Relaxed structures: BaSrGeS4

The amount of B in BaSrGeS4 was varied, by putting it in place of one Ge atom in cells of 56 and 28 atoms. In each cell the atoms and the lattice relaxed.

BaSrGeS4 (P21/m), relaxed in N12 (VASP):
{"group": "P2_1/m", "cell": {"a": 6.731, "b": 6.73, "c": 8.469, "beta": 108.2}, "sites": [["Ba", "2e", 0.2278, 0.75, 0.4301], ["Ge", "2e", 0.2767, 0.25, 0.193], ["S", "2e", 0.0852, 0.25, 0.3609], ["S", "2e", 0.0954, 0.25, 0.9302], ["S", "4f", 0.4932, 0.5023, 0.2483], ["Sr", "2e", 0.2764, 0.75, 0.9476]]}

BaSrGeS4 (P21/m), relaxed in r2SCAN+SOC (our DFT code):
{"group": "P2_1/m", "cell": {"a": 6.789, "b": 6.793, "c": 8.578, "beta": 108.25}, "sites": [["Ba", "2e", 0.2261, 0.75, 0.4294], ["Ge", "2e", 0.2802, 0.25, 0.1941], ["S", "2e", 0.088, 0.25, 0.3612], ["S", "2e", 0.0996, 0.25, 0.9317], ["S", "4f", 0.4952, 0.503, 0.2488], ["Sr", "2e", 0.2757, 0.75, 0.9479]]}

B substituting for Ge in BaSrGeS4 (P21/m), 12.5% B, relaxed in r2SCAN (our DFT code):
56
Lattice="-4.1018 -6.6958 -8.145 4.1018 -6.6958 8.145 -9.4341 0 8.1943" pbc="T T T"
Ba -3.786 -8.37 -4.743
S -6.388 -8.37 -2.904
S -2.709 -10.094 -2.046
S -9.471 -6.659 -2.002
S -2.709 -6.645 -2.046
S -2.555 -3.151 -1.989
Ge -8.158 -8.37 -1.561
Ge -1.374 -8.37 -1.599
B -1.29 -1.674 -1.57
S -5.861 -4.989 -0.51
Sr -4.748 -8.37 -0.398
S -0.912 -1.674 0.321
Sr -2.029 -11.837 0.414
Sr -2.029 -4.903 0.414
S -0.861 -8.37 0.533
Sr -8.753 -5.038 0.459
S -7.618 -8.37 0.575
Ge -5.378 -5.015 1.639
S -4.05 -10.02 2.059
S -10.847 -6.733 2.059
S -4.05 -6.72 2.059
S -4.095 -3.295 2.125
S -0.372 -11.73 2.929
S -0.372 -5.009 2.929
S -7.147 -5.045 2.983
Ba -6.381 -8.37 3.529
Ba 0.414 -8.37 3.52
Ba -6.504 -1.674 3.571
Ba -3.031 -11.713 4.687
Ba -3.031 -5.027 4.687
Ba -9.838 -4.93 4.692
S -9.073 -8.37 5.226
S -2.276 -8.37 5.252
S -9.236 -1.674 5.373
S -5.369 -3.385 6.143
S -5.352 -10.079 6.151
S 1.547 -6.893 6.156
S -5.352 -6.661 6.151
Ge -4.035 -8.37 6.604
S -8.605 -11.72 7.626
S -1.759 -5.055 7.635
S -8.605 -5.02 7.626
Sr -7.436 -8.37 7.733
Sr -7.491 -1.674 7.726
Sr -0.62 -8.37 7.776
Sr -4.651 -5.005 8.604
S -3.526 -8.37 8.743
Ge -8.057 -11.722 9.757
Ge -8.057 -5.017 9.757
Ge -1.277 -5.029 9.784
S -6.737 -10.009 10.182
S -6.737 -6.731 10.182
S -6.745 -3.311 10.204
S 0.007 -6.749 10.27
S -3.045 -4.999 11.128
Ba -5.736 -5.114 12.837

B substituting for Ge in BaSrGeS4 (P21/m), 12.5% B, relaxed in PBEsol (our DFT code):
56
Lattice="-4.0378 -6.5629 -8.0364 4.0378 -6.5629 8.0364 -9.317 0 8.1002" pbc="T T T"
Ba -3.735 -8.204 -4.69
S -6.291 -8.204 -2.89
S -2.706 -9.926 -2.03
S -9.377 -6.496 -1.978
S -2.706 -6.482 -2.03
S -2.535 -3.114 -1.972
Ge -1.36 -8.204 -1.58
B -1.29 -1.641 -1.555
Ge -8.056 -8.204 -1.536
S -5.782 -4.891 -0.524
Sr -4.686 -8.204 -0.396
S -0.916 -1.641 0.34
Sr -1.992 -11.604 0.42
Sr -1.992 -4.803 0.42
Sr -8.633 -4.941 0.471
S -7.515 -8.204 0.605
S -0.855 -8.204 0.559
Ge -5.306 -4.916 1.631
S -3.962 -9.792 2.048
S -3.962 -6.615 2.048
S -10.679 -6.63 2.055
S -4.017 -3.198 2.123
S -0.376 -11.489 2.923
S -0.376 -4.919 2.923
S -7.067 -4.952 2.987
Ba -6.288 -8.204 3.496
Ba 0.417 -8.204 3.473
Ba -6.428 -1.641 3.541
Ba -2.999 -11.48 4.63
Ba -2.999 -4.927 4.63
Ba -9.724 -4.837 4.64
S -8.952 -8.204 5.134
S -2.233 -8.204 5.157
S -9.127 -1.641 5.29
S -5.312 -9.908 6.067
S 1.503 -6.73 6.064
S -5.312 -6.5 6.067
S -5.339 -3.348 6.058
Ge -3.986 -8.204 6.521
S -8.491 -11.464 7.505
S -1.744 -4.953 7.513
S -8.491 -4.943 7.505
Sr -7.352 -8.204 7.631
Sr -7.417 -1.641 7.625
Sr -0.611 -8.204 7.669
Sr -4.595 -4.903 8.508
S -3.476 -8.204 8.665
Ge -7.953 -11.482 9.642
Ge -7.953 -4.925 9.642
Ge -1.268 -4.928 9.668
S -6.618 -9.778 10.072
S -6.618 -6.629 10.072
S -6.641 -3.214 10.091
S 0.02 -6.647 10.159
S -3.029 -4.892 11.023
Ba -5.686 -5.007 12.676

B substituting for Ge in BaSrGeS4 (P21/m), 12.5% B, relaxed in N12 (VASP):
56
Lattice="-4.0744 -6.6333 -8.0485 4.0744 -6.6333 8.0485 -9.3433 0 8.0832" pbc="T T T"
Ba -3.744 -8.292 -4.683
S -6.317 -8.292 -2.877
S -2.671 -9.994 -2.014
S -9.381 -6.601 -1.987
S -2.671 -6.589 -2.014
S -2.522 -3.114 -1.959
Ge -1.339 -8.292 -1.566
Ge -8.068 -8.292 -1.547
B -1.267 -1.658 -1.547
S -5.834 -4.937 -0.522
Sr -4.7 -8.292 -0.403
S -0.886 -1.658 0.319
Sr -2.017 -11.729 0.408
Sr -8.684 -4.993 0.445
Sr -2.017 -4.854 0.408
S -0.818 -8.292 0.543
S -7.525 -8.292 0.566
Ge -5.35 -4.966 1.605
S -4.024 -9.931 2.024
S -10.761 -6.669 2.016
S -4.024 -6.652 2.024
S -4.067 -3.267 2.09
S -0.385 -11.63 2.893
S -7.1 -4.997 2.935
S -0.385 -4.953 2.893
Ba -6.313 -8.292 3.481
Ba 0.431 -8.292 3.491
Ba -6.431 -1.658 3.523
Ba -3.012 -11.602 4.618
Ba -3.012 -4.982 4.618
Ba -9.757 -4.875 4.622
S -8.965 -8.292 5.161
S -2.232 -8.292 5.185
S -9.145 -1.658 5.295
S -5.287 -9.981 6.073
S 1.552 -6.836 6.09
S -5.287 -6.603 6.073
S -5.307 -3.349 6.061
Ge -3.972 -8.292 6.526
S -8.547 -11.614 7.513
S -8.547 -4.969 7.513
S -1.76 -5.013 7.526
Sr -7.35 -8.292 7.631
Sr -7.418 -1.658 7.614
Sr -0.6 -8.292 7.676
Sr -4.609 -4.957 8.493
S -3.466 -8.292 8.645
Ge -7.998 -11.617 9.623
Ge -7.998 -4.967 9.623
Ge -1.275 -4.984 9.653
S -6.682 -9.922 10.047
S -6.682 -6.661 10.047
S 0.008 -6.683 10.138
S -6.687 -3.281 10.064
S -3.026 -4.953 10.984
Ba -5.683 -5.075 12.67

B substituting for Ge in BaSrGeS4 (P21/m), 12.5% B, relaxed in r2SCAN+SOC (our DFT code):
56
Lattice="-4.1017 -6.6962 -8.1445 4.1017 -6.6962 8.1445 -9.434 0 8.1938" pbc="T T T"
Ba -3.786 -8.37 -4.743
S -6.389 -8.37 -2.904
S -2.709 -10.095 -2.045
S -9.471 -6.659 -2.003
S -2.709 -6.646 -2.045
S -2.555 -3.151 -1.988
Ge -8.158 -8.37 -1.561
Ge -1.373 -8.37 -1.597
B -1.29 -1.674 -1.57
S -5.862 -4.989 -0.511
Sr -4.748 -8.37 -0.398
S -0.911 -1.674 0.322
Sr -2.028 -11.837 0.414
Sr -2.028 -4.903 0.414
S -0.86 -8.37 0.534
Sr -8.753 -5.039 0.459
S -7.619 -8.37 0.575
Ge -5.379 -5.015 1.638
S -4.05 -10.02 2.058
S -10.847 -6.733 2.059
S -4.05 -6.72 2.058
S -4.095 -3.295 2.124
S -0.372 -11.731 2.93
S -0.372 -5.009 2.93
S -7.147 -5.045 2.982
Ba -6.381 -8.37 3.528
Ba 0.414 -8.37 3.52
Ba -6.504 -1.674 3.571
Ba -3.031 -11.713 4.686
Ba -3.031 -5.027 4.686
Ba -9.838 -4.93 4.692
S -9.073 -8.37 5.226
S -2.276 -8.37 5.251
S -9.236 -1.674 5.372
S -5.37 -3.385 6.142
S -5.352 -10.079 6.15
S 1.547 -6.893 6.156
S -5.352 -6.661 6.15
Ge -4.035 -8.37 6.604
S -8.604 -11.72 7.626
S -1.76 -5.055 7.634
S -8.604 -5.021 7.626
Sr -7.436 -8.37 7.733
Sr -7.49 -1.674 7.725
Sr -0.62 -8.37 7.775
Sr -4.651 -5.005 8.603
S -3.526 -8.37 8.742
Ge -8.056 -11.723 9.757
Ge -8.056 -5.018 9.757
Ge -1.277 -5.029 9.783
S -6.737 -10.01 10.182
S -6.737 -6.731 10.182
S -6.745 -3.311 10.204
S 0.006 -6.749 10.269
S -3.045 -4.999 11.127
Ba -5.736 -5.114 12.837

B substituting for Ge in BaSrGeS4 (P21/m), 12.5% B, relaxed in HSE06 (our DFT code):
56
Lattice="-4.1521 -6.6853 -8.1416 4.1521 -6.6853 8.1416 -9.466 0 8.1487" pbc="T T T"
Ba -3.798 -8.357 -4.73
S -6.418 -8.357 -2.915
S -2.702 -10.082 -2.038
S -9.505 -6.654 -2.016
S -2.702 -6.631 -2.038
S -2.565 -3.097 -1.995
Ge -8.184 -8.357 -1.571
Ge -1.365 -8.357 -1.589
B -1.254 -1.671 -1.554
S -5.915 -4.958 -0.534
Sr -4.774 -8.357 -0.415
S -0.894 -1.671 0.32
Sr -2.028 -11.847 0.415
Sr -8.801 -5.019 0.436
Sr -2.028 -4.866 0.415
S -0.85 -8.357 0.536
S -7.632 -8.357 0.555
Ge -5.424 -5.003 1.608
S -4.091 -10.013 2.031
S -10.923 -6.715 2.018
S -4.091 -6.701 2.031
S -4.137 -3.29 2.101
S -0.379 -11.725 2.918
S -7.191 -5.031 2.949
S -0.379 -4.989 2.918
Ba -6.398 -8.357 3.507
Ba 0.408 -8.357 3.49
Ba -6.507 -1.671 3.558
Ba -9.885 -4.909 4.644
Ba -3.05 -11.696 4.657
Ba -3.05 -5.017 4.657
S -9.101 -8.357 5.191
S -2.272 -8.357 5.238
S -9.252 -1.671 5.343
S -5.35 -10.059 6.125
S 1.587 -6.931 6.146
S -5.35 -6.654 6.125
S -5.353 -3.374 6.126
Ge -4.032 -8.357 6.586
S -8.65 -11.709 7.578
S -1.763 -5.07 7.607
S -8.65 -5.004 7.578
Sr -7.468 -8.357 7.689
Sr -7.509 -1.671 7.69
Sr -0.645 -8.357 7.763
Sr -4.649 -5.009 8.578
S -3.529 -8.357 8.725
Ge -8.094 -11.708 9.703
Ge -8.094 -5.005 9.703
Ge -1.272 -5.025 9.749
S -6.78 -9.996 10.137
S -6.78 -6.717 10.137
S 0.015 -6.738 10.242
S -6.771 -3.313 10.159
S -3.039 -4.997 11.091
Ba -5.732 -5.119 12.786

B substituting for Ge in BaSrGeS4 (P21/m), 25% B, relaxed in r2SCAN (our DFT code):
28
Lattice="4.0981 0 8.1598 -6.7598 6.583 0.0236 -6.7598 -6.583 0.0236" pbc="T T T"
S -7.669 -1.646 0.337
Sr -8.753 1.495 0.442
Sr -1.993 1.796 0.419
S -7.64 4.937 0.584
Ge -5.37 -4.946 1.619
Ge -5.37 1.654 1.619
S -4.037 -3.25 2.02
S -4.037 -0.042 2.02
S -4.088 3.359 2.13
S -10.848 -0.067 2.153
S -0.381 1.691 2.942
S -7.14 1.6 2.966
Ba -6.413 -1.646 3.452
Ba -6.503 4.937 3.564
Ba -3.043 -4.846 4.687
Ba -3.043 1.555 4.687
S -9.05 -1.646 5.278
S -2.436 -1.646 5.37
S 1.39 0.08 6.131
S -5.233 -3.073 6.153
S -5.233 -0.219 6.153
S -5.37 3.211 6.155
B -3.931 -1.646 6.609
Ge -4.037 4.937 6.609
S -1.774 -4.999 7.636
S -1.774 1.707 7.636
Sr -0.707 -1.646 7.726
Sr -7.416 -1.646 7.801

B substituting for Ge in BaSrGeS4 (P21/m), 25% B, relaxed in PBEsol (our DFT code):
28
Lattice="4.0288 0 8.0741 -6.6654 6.4149 0.0334 -6.6654 -6.4149 0.0334" pbc="T T T"
S -7.605 -1.604 0.345
Sr -8.617 1.455 0.446
Sr -1.952 1.753 0.413
S -7.501 4.811 0.616
Ge -5.304 -4.825 1.615
Ge -5.304 1.618 1.615
S -3.944 -3.135 2.02
S -3.944 -0.073 2.02
S -3.994 3.31 2.147
S -10.66 -0.102 2.18
S -0.395 1.643 2.938
S -7.061 1.565 2.971
Ba -6.309 -1.604 3.46
Ba -6.438 4.811 3.556
Ba -3.009 -4.732 4.662
Ba -3.009 1.525 4.662
S -8.917 -1.604 5.216
S -2.432 -1.604 5.283
S -5.18 -3.064 6.081
S -5.18 -0.144 6.081
S 1.327 0.11 6.064
S -5.339 3.097 6.098
B -3.951 -1.604 6.515
Ge -3.994 4.811 6.553
S -1.739 -4.878 7.539
S -1.739 1.671 7.539
Sr -0.756 -1.604 7.629
Sr -7.283 -1.604 7.707

B substituting for Ge in BaSrGeS4 (P21/m), 25% B, relaxed in N12 (VASP):
28
Lattice="4.0674 0 8.0617 -6.6975 6.5153 0.0175 -6.6975 -6.5153 0.0175" pbc="T T T"
S -7.585 -1.629 0.33
Sr -8.676 1.476 0.431
Sr -1.979 1.782 0.413
S -7.543 4.886 0.585
Ge -5.337 -4.893 1.587
Ge -5.337 1.636 1.587
S -4.006 -3.218 1.985
S -4.006 -0.04 1.985
S -10.756 -0.063 2.114
S -4.058 3.321 2.096
S -7.086 1.576 2.924
S -0.388 1.681 2.906
Ba -6.336 -1.629 3.416
Ba -6.426 4.886 3.519
Ba -3.022 -4.788 4.621
Ba -3.022 1.531 4.621
S -8.946 -1.629 5.207
S -2.404 -1.629 5.299
S -5.165 -3.038 6.078
S -5.165 -0.22 6.078
S 1.391 0.075 6.062
S -5.307 3.183 6.079
B -3.875 -1.629 6.527
Ge -3.977 4.886 6.533
S -1.773 -4.946 7.527
S -1.773 1.688 7.527
Sr -0.697 -1.629 7.624
Sr -7.33 -1.629 7.693

B substituting for Ge in BaSrGeS4 (P21/m), 25% B, relaxed in r2SCAN+SOC (our DFT code):
28
Lattice="4.0956 0 8.1575 -6.7578 6.5847 0.0247 -6.7578 -6.5847 0.0247" pbc="T T T"
S -7.666 -1.646 0.339
Sr -8.751 1.496 0.444
Sr -1.993 1.796 0.419
S -7.639 4.939 0.586
Ge -5.369 -4.947 1.62
Ge -5.369 1.655 1.62
S -4.036 -3.251 2.02
S -4.036 -0.042 2.02
S -4.088 3.359 2.13
S -10.845 -0.067 2.155
S -0.381 1.692 2.942
S -7.139 1.6 2.967
Ba -6.412 -1.646 3.451
Ba -6.502 4.939 3.563
Ba -3.043 -4.847 4.686
Ba -3.043 1.554 4.686
S -9.047 -1.646 5.278
S -2.437 -1.646 5.369
S 1.388 0.08 6.129
S -5.233 -3.074 6.153
S -5.233 -0.219 6.153
S -5.37 3.212 6.154
B -3.931 -1.646 6.609
Ge -4.036 4.939 6.608
S -1.775 -4.999 7.634
S -1.775 1.707 7.634
Sr -0.707 -1.646 7.725
Sr -7.414 -1.646 7.801

B substituting for Ge in BaSrGeS4 (P21/m), 25% B, relaxed in HSE06 (our DFT code):
28
Lattice="4.1439 0 8.1621 -6.797 6.5625 0.0044 -6.797 -6.5625 0.0044" pbc="T T T"
S -7.686 -1.641 0.316
Sr -8.788 1.48 0.428
Sr -1.991 1.801 0.423
S -7.693 4.922 0.575
Ge -5.407 -4.933 1.592
Ge -5.407 1.652 1.592
S -4.077 -3.241 2
S -4.077 -0.04 2
S -10.918 -0.064 2.118
S -4.121 3.346 2.113
S -7.179 1.594 2.938
S -0.382 1.687 2.934
Ba -6.452 -1.641 3.402
Ba -6.503 4.922 3.551
Ba -3.052 -4.819 4.661
Ba -3.052 1.538 4.661
S -9.08 -1.641 5.253
S -2.417 -1.641 5.364
S -5.237 -3.012 6.131
S -5.237 -0.269 6.131
S 1.439 0.088 6.136
S -5.358 3.193 6.14
B -3.896 -1.641 6.601
Ge -4.03 4.922 6.601
S -1.77 -5.002 7.617
S -1.77 1.721 7.617
Sr -0.684 -1.641 7.712
Sr -7.475 -1.641 7.781
